Relaxed structures: NaCrSe2

Shear strain was applied to NaCrSe2 between [0001] and [1-100]. The strain is the decrease of the right angle between them, in hundredths of a radian. Only the atoms relaxed in the strained cells.

NaCrSe2 (R-3m), +1.5% shear strain between [0001] and [1-100], spin-polarized, relaxed in PBEsol (GPAW):
{"group": "C2/m", "cell": {"a": 6.439, "b": 3.717, "c": 7.041, "beta": 106.89}, "sites": [["Cr", "2a", 0, 0, 0], ["Na", "2d", 0, 0.5, 0.5], ["Se", "4i", 0.2306, 0.5, 0.1988]]}

NaCrSe2 (R-3m), +3% shear strain between [0001] and [1-100], spin-polarized, relaxed in PBEsol (GPAW):
{"group": "C2/m", "cell": {"a": 6.439, "b": 3.717, "c": 7.01, "beta": 106.1}, "sites": [["Cr", "2a", 0, 0, 0], ["Na", "2d", 0, 0.5, 0.5], ["Se", "4i", 0.2284, 0.5, 0.1987]]}

NaCrSe2 (R-3m), +4.5% shear strain between [0001] and [1-100], spin-polarized, relaxed in PBEsol (GPAW):
{"group": "C2/m", "cell": {"a": 6.44, "b": 3.717, "c": 6.98, "beta": 105.31}, "sites": [["Cr", "2a", 0, 0, 0], ["Na", "2d", 0, 0.5, 0.5], ["Se", "4i", 0.2262, 0.5, 0.1986]]}
